NbMoW6 (Pmmm)

This crystal was modelled from NbW3 (Immm) by making a 1 + 1 superlattice of Nb and Mo (100) planes.

We optimised the atoms and lattice with plane-wave r2SCAN in our DFT code, keeping the symmetry. For comparison we relaxed it with the hybrid HSE06 (our DFT code), PBEsol (our DFT code) and the machine-learned potential PET-OMat-S.

Computing times, on virtual CPUs of a shared Intel Xeon server
Method | k-points | One run
r2SCAN (our DFT code) | 11×8×4 | 4.3 min on 2 CPUs
r2SCAN (VASP) | 11×8×4 | not given
PBEsol (our DFT code) | 11×8×4 | 4.4 min on 1 CPU
MS0 (VASP) | 11×8×4 | not given
r2SCAN+rVV10+SOC (our DFT code) | 11×8×4 | 7.5 min on 2 CPUs
HSE06 (our DFT code) | 10×8×4 | 4.7 min on 16 CPUs
PET-OMat-S | n/a | 1.1 s on 1 CPU
One run is the wall time to compute the 8-atom cell from scratch, at fixed geometry with those k-points, plus any analysis of its bands, orbitals and charges, which differs between methods.

HSE06 tends to make a metal's bands too wide and its moments too large, so a GGA is often nearer to measurement. The density of states is a broadened average over interpolated bands, and can be 20% or more from the value at the Fermi level itself.

The crystal is orthorhombic (Pmmm). Its primitive cell in POSCAR format:
NbMoW6
1.0
0 0 -3.1831
0 -4.495 0
-8.9953 0 0
Mo Nb W
1 1 6
Direct
0 0 0
0.5 0.5 0.5
0 0 0.5
0.5 0.5 0
0 0.5 0.2457
0.5 0 0.752
0 0.5 0.7543
0.5 0 0.248

Property | r2SCAN | HSE06 | PBEsol | PET-OMat-S
Formation energy (eV/atom) | −0.034 | −0.037 | −0.038 | −0.031
Volume per atom (Å³) | 16.09 | 15.98 | 15.84 | 16.35
Bulk modulus (GPa) | n/a | n/a | 298 | 273
Density of states within 0.4 eV of E_F (states/eV per atom) | 0.42 | 0.34 | 0.46 | n/a
Shear modulus (GPa) | n/a | n/a | 138 | 122
Debye temperature from elasticity (K) | n/a | n/a | 379 | 357

It has no band gap in r2SCAN, and the states at the Fermi level are mainly W d. It has none in HSE06 either.

At 0 K, PBEsol finds no imaginary vibration at the zone centre.